Computed properties of Ge4SSe2Te (P2/m)

The starting structure is that of GeSe (Fm-3m), with 1/4 of the Se replaced by S and 1/4 of the Se replaced by Te in one ordered arrangement.

r2SCAN: meta-GGA DFT (VASP), gave the structure
PBEsol: plane-wave DFT (Quantum ESPRESSO), relaxed for itself
SevenNet-l3i5: machine-learned potential, relaxed for itself
LDA: plane-wave DFT (VASP), relaxed for itself

Computing times, on virtual CPUs of a shared AMD EPYC server
Method | k-points | One run
r2SCAN (VASP) | 4×6×4 | not given
r2SCAN (GPAW) | 4×6×4 | 2.5 min on 2 CPUs
PBEsol (Quantum ESPRESSO) | 4×6×4 | not given
LDA (VASP) | 4×6×4 | not given
LAK (VASP) | 4×6×4 | not given
HSE06 (VASP) | 3×4×3 | not given
SevenNet-l3i5 | n/a | under 1 s on 1 CPU
One run is the wall time to compute the 8-atom cell from scratch, at fixed geometry with those k-points, plus any analysis of its bands, orbitals and charges, which differs between methods. Semilocal runs correct the energies, forces and stresses of HSE06 (VASP) for a coarse k-mesh, and a single run's time leaves them out.

A machine-learned potential finds that this structure, once disturbed, distorts and gains at least 38 meV per atom. The formation energy's elemental references include the S8 molecule.

The crystal is monoclinic (P2/m). Its primitive cell in fractional coordinates:
a, b, c = 6.939, 4.006, 6.921 Å; α, β, γ = 90°, 109.57°, 90°
S 0.5 0 0
Ge 0.7562 0 0.7649
Ge 0.2438 0 0.2351
Ge 0.2512 0.5 0.7613
Ge 0.7488 0.5 0.2387
Se 0 0 0.5
Se 0 0.5 0
Te 0.5 0.5 0.5

At 0 K, SevenNet-l3i5 finds it unstable, with imaginary vibration at the zone centre (down to 123i cm⁻¹).

Property | Method and value
Formation energy (eV/atom) | r2SCAN gives −0.072, PBEsol gives −0.180, SevenNet-l3i5 gives −0.151, LDA gives −0.204
Volume per atom (Å³) | r2SCAN gives 22.66, PBEsol gives 21.95, SevenNet-l3i5 gives 23.26, LDA gives 21.64
Bulk modulus (GPa) | SevenNet-l3i5 gives 53

It has no band gap in r2SCAN.